Relaxed structures: MnCoZn2

In MnCoZn2, one Zn atom in 16 (next to 4 Co and 8 Zn) was replaced by Li or Cu. All runs used one cell of 32 atoms, in which the atoms and the lattice relaxed.

MnCoZn2 (P4mm), spin-polarized, relaxed in r2SCAN:
{"group": "P4mm", "cell": {"a": 3.759, "c": 7.326}, "sites": [["Co", "2c", 0, 0.5, 0.2238], ["Mn", "1a", 0, 0, 0.9962], ["Mn", "1b", 0.5, 0.5, 0.9885], ["Zn", "1a", 0, 0, 0.4554], ["Zn", "1b", 0.5, 0.5, 0.4632], ["Zn", "2c", 0, 0.5, 0.7262]]}

MnCoZn2 (P4mm), spin-polarized, relaxed in PBEsol (doubtful: it relaxed to a cell whose proportions differ from the given one's by over 8%):
{"group": "P4mm", "cell": {"a": 2.577, "c": 7.162}, "sites": [["Co", "1a", 0, 0, 0.2088], ["Mn", "1b", 0.5, 0.5, 0], ["Zn", "1a", 0, 0, 0.7402], ["Zn", "1b", 0.5, 0.5, 0.4526]]}

Li substituting for Zn (next to 4 Co and 8 Zn) in MnCoZn2 (P4mm), 1 in 16, spin-polarized, relaxed in r2SCAN:
{"group": "I4mm", "cell": {"a": 7.406, "c": 15.083}, "sites": [["Co", "8d", 0, 0.2499, 0.8888], ["Co", "8d", 0, 0.252, 0.3882], ["Li", "2a", 0, 0, 0.2699], ["Mn", "2a", 0, 0, 0.0047], ["Mn", "2a", 0, 0, 0.5004], ["Mn", "4b", 0, 0.5, 0.0039], ["Mn", "8c", 0.2497, 0.2497, 0.5064], ["Zn", "2a", 0, 0, 0.7718], ["Zn", "4b", 0, 0.5, 0.2715], ["Zn", "8c", 0.2488, 0.2488, 0.2674], ["Zn", "8d", 0, 0.2486, 0.6359], ["Zn", "8d", 0, 0.2506, 0.1372]]}

Li substituting for Zn (next to 4 Co and 8 Zn) in MnCoZn2 (P4mm), 1 in 16, spin-polarized, relaxed in PBEsol (doubtful: it relaxed to a cell whose proportions differ from the given one's by over 8%):
{"group": "I4mm", "cell": {"a": 7.279, "c": 14.285}, "sites": [["Co", "8d", 0, 0.2496, 0.896], ["Co", "8d", 0, 0.2505, 0.3959], ["Li", "2a", 0, 0, 0.2703], ["Mn", "2a", 0, 0, 0.0014], ["Mn", "2a", 0, 0, 0.4984], ["Mn", "4b", 0, 0.5, 0.0001], ["Mn", "8c", 0.2498, 0.2498, 0.4999], ["Zn", "2a", 0, 0, 0.7735], ["Zn", "4b", 0, 0.5, 0.2734], ["Zn", "8c", 0.2476, 0.2476, 0.2738], ["Zn", "8d", 0, 0.2494, 0.6296], ["Zn", "8d", 0, 0.2504, 0.1306]]}

Cu substituting for Zn (next to 4 Co and 8 Zn) in MnCoZn2 (P4mm), 1 in 16, spin-polarized, relaxed in r2SCAN:
{"group": "I4mm", "cell": {"a": 7.431, "c": 14.941}, "sites": [["Co", "8d", 0, 0.2478, 0.3878], ["Co", "8d", 0, 0.2506, 0.8879], ["Cu", "2a", 0, 0, 0.2662], ["Mn", "2a", 0, 0, 0.0026], ["Mn", "2a", 0, 0, 0.5035], ["Mn", "4b", 0, 0.5, 0.0035], ["Mn", "8c", 0.2499, 0.2499, 0.5066], ["Zn", "2a", 0, 0, 0.7718], ["Zn", "4b", 0, 0.5, 0.2719], ["Zn", "8c", 0.2468, 0.2468, 0.2676], ["Zn", "8d", 0, 0.2484, 0.1376], ["Zn", "8d", 0, 0.2502, 0.6372]]}

Cu substituting for Zn (next to 4 Co and 8 Zn) in MnCoZn2 (P4mm), 1 in 16, spin-polarized, relaxed in PBEsol (doubtful: it relaxed to a cell whose proportions differ from the given one's by over 8%):
{"group": "I4mm", "cell": {"a": 7.275, "c": 14.267}, "sites": [["Co", "8d", 0, 0.2486, 0.3958], ["Co", "8d", 0, 0.25, 0.8955], ["Cu", "2a", 0, 0, 0.2656], ["Mn", "2a", 0, 0, 0.0002], ["Mn", "2a", 0, 0, 0.5003], ["Mn", "4b", 0, 0.5, 0.0001], ["Mn", "8c", 0.2497, 0.2497, 0.5001], ["Zn", "2a", 0, 0, 0.7734], ["Zn", "4b", 0, 0.5, 0.274], ["Zn", "8c", 0.2464, 0.2464, 0.2738], ["Zn", "8d", 0, 0.2491, 0.131], ["Zn", "8d", 0, 0.2501, 0.6303]]}
